Orthorhombic Ga2AlP2Bi from first principles

This crystal was modelled from Ga2AlP2Sb (Imm2; itself made from GaP by substitution) by replacing Sb by Bi.

PBEsol: plane-wave DFT (Quantum ESPRESSO), gave the structure
MACE-MPA-0: machine-learned potential, relaxed for itself
r2SCAN: meta-GGA DFT (VASP), relaxed for itself
BEEF-vdW: plane-wave DFT (VASP), relaxed for itself

Computing times, on virtual CPUs of a shared Intel Xeon server
Method | k-points | One run
PBEsol (Quantum ESPRESSO) | 10×10×10 | 2.7 min on 16 CPUs
BEEF-vdW (VASP) | 10×10×10 | not given
r2SCAN (VASP) | 10×10×10 | not given
HSE06 (VASP) | 10×10×10 | not given
MACE-MPA-0 | n/a | under 1 s on 1 CPU
One run is the wall time to compute the 6-atom cell from scratch, at fixed geometry with those k-points, plus any analysis of its bands, orbitals and charges, which differs between methods. HSE06 (VASP) takes its exact exchange from every second k-point along each axis.

Spin-orbit coupling is left out of the properties listed below, though the crystal holds Bi. The formation energy's elemental references include orthorhombic P. BEEF-vdW is a GGA with nonlocal correlation for dispersion forces, fitted with surface chemistry in mind. BEEF-vdW typically makes a semiconductor's gap 0.9 eV too narrow. The density of states is a broadened average over interpolated bands, and can be 20% or more from the value at the Fermi level itself.

Property | PBEsol | MACE-MPA-0 | r2SCAN | BEEF-vdW
Band gap (eV) | 0.00 | n/a | 0.45 | 0.00
Formation energy (eV/atom) | −0.205 | −0.238 | −0.311 | −0.227
Volume per atom (Å³) | 23.45 | 24.33 | 23.59 | 24.66
Bulk modulus (GPa) | n/a | 64 | n/a | n/a
Density of states at E_F (states/eV per atom) | 0.02 | n/a | n/a | 0.02

It has no band gap in PBEsol.

At 0 K, MACE-MPA-0 finds no imaginary vibration in a supercell of 24 atoms.

The crystal is orthorhombic (Imm2). Its primitive cell in fractional coordinates:
a, b, c = 4.038, 5.739, 7.011 Å; α, β, γ = 65.84°, 106.74°, 90°
Al 0 0.048 0
P 0.1706 0.0804 0.3412
P 0.8294 0.4216 0.6588
Ga 0.6837 0.2939 0.3674
Ga 0.3163 0.6613 0.6326
Bi 0.5 0.7446 0